Relaxed structures: VGe3

In VGe3, every Ge atom was replaced by Si, Ga or Pb. Each began in the structure of VGe3, and the atoms and the lattice relaxed within its symmetry.

VGe3 (Pm-3n), spin-polarized, relaxed in r2SCAN+rVV10 (VASP):
{"group": "Pm-3n", "cell": {"a": 5.066}, "sites": [["Ge", "6c", 0, 0.5, 0.25], ["V", "2a", 0, 0, 0]]}

VSi3 (Pm-3n), spin-polarized, relaxed in PBEsol (GPAW):
{"group": "Pm-3n", "cell": {"a": 4.729}, "sites": [["Si", "6c", 0, 0.5, 0.25], ["V", "2a", 0, 0, 0]]}

VSi3 (Pm-3n), spin-polarized, relaxed in r2SCAN+rVV10 (VASP):
{"group": "Pm-3n", "cell": {"a": 4.72}, "sites": [["Si", "6c", 0, 0.5, 0.25], ["V", "2a", 0, 0, 0]]}

VGa3 (Pm-3n), spin-polarized, not the ground state, relaxed in r2SCAN+rVV10 (VASP) (doubtful):
{"group": "Pm-3n", "cell": {"a": 5.026}, "sites": [["Ga", "6c", 0, 0.5, 0.25], ["V", "2a", 0, 0, 0]]}

VPb3 (Pm-3n), spin-polarized, unstable to distortion according to a learned potential, relaxed in PBEsol (GPAW):
{"group": "Pm-3n", "cell": {"a": 5.892}, "sites": [["Pb", "6c", 0, 0.5, 0.25], ["V", "2a", 0, 0, 0]]}

VPb3 (Pm-3n), spin-polarized, unstable to distortion according to a learned potential, relaxed in r2SCAN+rVV10 (VASP):
{"group": "Pm-3n", "cell": {"a": 5.96}, "sites": [["Pb", "6c", 0, 0.5, 0.25], ["V", "2a", 0, 0, 0]]}

VSi3 (Pm-3n), held on the lattice of VGe3, spin-polarized, relaxed in PBEsol (GPAW):
{"group": "Pm-3n", "cell": {"a": 5.019}, "sites": [["Si", "6c", 0, 0.5, 0.25], ["V", "2a", 0, 0, 0]]}

VSi3 (Pm-3n), held on the lattice of VGe3, spin-polarized, relaxed in r2SCAN+rVV10 (VASP) (doubtful):
{"group": "Pm-3n", "cell": {"a": 5.066}, "sites": [["Si", "6c", 0, 0.5, 0.25], ["V", "2a", 0, 0, 0]]}
